Relaxed structures: Y5Ir2

Films of Y5Ir2 with (001) faces were cut to different thicknesses. Each has the bulk's composition, and bare surfaces. The in-plane lattice was held at the bulk's, and all atoms relaxed.

Y5Ir2 (C2/c), relaxed in r2SCAN:
{"group": "C2/c", "cell": {"a": 15.77, "b": 6.544, "c": 7.211, "beta": 96.75}, "sites": [["Ir", "8f", 0.1095, 0.2179, 0.5737], ["Y", "4e", 0, 0.0693, 0.25], ["Y", "8f", 0.092, 0.3832, 0.9159], ["Y", "8f", 0.2192, 0.0652, 0.3206]]}

Y5Ir2 (C2/c), relaxed in PBEsol:
{"group": "C2/c", "cell": {"a": 15.614, "b": 6.438, "c": 7.132, "beta": 97.0}, "sites": [["Ir", "8f", 0.1102, 0.2151, 0.0741], ["Y", "4e", 0, 0.0707, 0.75], ["Y", "8f", 0.0919, 0.3826, 0.4181], ["Y", "8f", 0.2198, 0.0678, 0.8172]]}

The (001) surface of Y5Ir2 (C2/c), 3.5 Å film, relaxed in r2SCAN:
7
Lattice="6.5424 -0.0011 0 -3.271 7.8848 0 0 0 15.4882" pbc="T T F"
Y 1.043 6.938 6.105
Y 3.095 2.771 7.214
Ir 5.3 1.216 7.499
Y -2.444 7.222 7.744
Ir 2.029 5.338 7.99
Y -0.176 3.784 8.275
Y 1.042 7.499 9.383

The (001) surface of Y5Ir2 (C2/c), 3.5 Å film, relaxed in PBEsol:
7
Lattice="6.4365 -0.0014 0 -3.2185 7.8106 0 0 0 15.4882" pbc="T T F"
Y 1.038 6.874 6.121
Y 2.998 2.706 7.218
Ir 5.232 1.214 7.491
Y -2.37 7.152 7.744
Ir 2.012 5.278 7.996
Y -0.22 3.786 8.273
Y 1.038 7.43 9.366

The (001) surface of Y5Ir2 (C2/c), 7.1 Å film, relaxed in r2SCAN:
14
Lattice="6.5424 -0.0011 0 -3.271 7.8848 0 0 0 19.0258" pbc="T T F"
Y 0.714 6.318 6.638
Ir 5.111 1.082 6.808
Y 3.785 3.674 7.147
Y -2.782 7.3 7.85
Y 0.42 2.648 8.285
Ir 1.989 5.15 8.686
Y 3.957 0.73 9.182
Y -0.686 5.382 9.844
Ir 1.282 0.962 10.339
Y 2.851 3.464 10.741
Y 2.782 6.697 11.176
Y -0.513 2.438 11.879
Ir -1.84 5.03 12.218
Y -0.713 7.679 12.387

The (001) surface of Y5Ir2 (C2/c), 7.1 Å film, relaxed in PBEsol:
14
Lattice="6.4365 -0.0014 0 -3.2185 7.8106 0 0 0 19.0258" pbc="T T F"
Y 0.705 6.273 6.66
Ir 5.027 1.074 6.828
Y 3.735 3.632 7.187
Y -2.715 7.239 7.865
Y 0.425 2.644 8.28
Ir 1.973 5.12 8.712
Y 3.904 0.717 9.195
Y -0.686 5.337 9.831
Ir 1.245 0.934 10.314
Y 2.793 3.41 10.746
Y 2.714 6.626 11.161
Y -0.517 2.422 11.839
Ir -1.808 4.98 12.197
Y -0.705 7.592 12.365

The (001) surface of Y5Ir2 (C2/c), 10.6 Å film, relaxed in r2SCAN:
21
Lattice="6.5424 -0.0011 0 -3.271 7.8848 0 0 0 22.5645" pbc="T T F"
Ir 5.125 1.068 6.721
Y 0.682 6.199 6.653
Y 3.775 3.67 7.214
Y -2.804 7.243 7.788
Y 0.403 2.647 8.241
Ir 1.907 5.188 8.765
Y 4.049 0.668 9.072
Y -0.751 5.42 9.986
Ir 1.386 0.773 10.099
Y 2.836 3.408 10.723
Y 2.844 6.776 11.281
Y -0.434 2.262 11.842
Ir -1.885 4.897 12.467
Y 2.518 0.246 12.579
Y 0.78 5.003 13.493
Ir 5.178 0.478 13.797
Y 3.672 3.021 14.323
Y 3.739 6.311 14.777
Y 0.505 1.999 15.349
Ir 1.855 4.6 15.844
Y 0.682 7.358 15.91

The (001) surface of Y5Ir2 (C2/c), 10.6 Å film, relaxed in PBEsol:
21
Lattice="6.4365 -0.0014 0 -3.2185 7.8106 0 0 0 22.5645" pbc="T T F"
Y 0.67 6.171 6.699
Ir 5.036 1.07 6.768
Y 3.717 3.64 7.279
Y -2.736 7.191 7.817
Y 0.404 2.649 8.261
Ir 1.89 5.164 8.812
Y 3.99 0.666 9.114
Y -0.745 5.384 9.988
Ir 1.345 0.774 10.11
Y 2.776 3.36 10.749
Y 2.776 6.712 11.281
Y -0.441 2.256 11.815
Ir -1.873 4.843 12.456
Y 2.472 0.228 12.577
Y 0.775 4.951 13.45
Ir 5.109 0.448 13.751
Y 3.621 2.965 14.304
Y 3.701 6.236 14.749
Y 0.499 1.975 15.283
Ir 1.819 4.544 15.796
Y 0.669 7.256 15.865
